Relaxed structures: Co4GeSi

In Co4GeSi, every Co atom was replaced by Pd, Ir or Pt. Each began in the structure of Co4GeSi, and the atoms and the lattice relaxed within its symmetry.

Pt4GeSi (P-6m2), held on the lattice of Co4GeSi, relaxed in PBE (VASP):
{"group": "P-6m2", "cell": {"a": 3.944, "c": 4.953}, "sites": [["Ge", "1c", "1/3", "2/3", 0], ["Pt", "1a", 0, 0, 0], ["Pt", "1d", "1/3", "2/3", 0.5], ["Pt", "2i", "2/3", "1/3", 0.252], ["Si", "1b", 0, 0, 0.5]]}
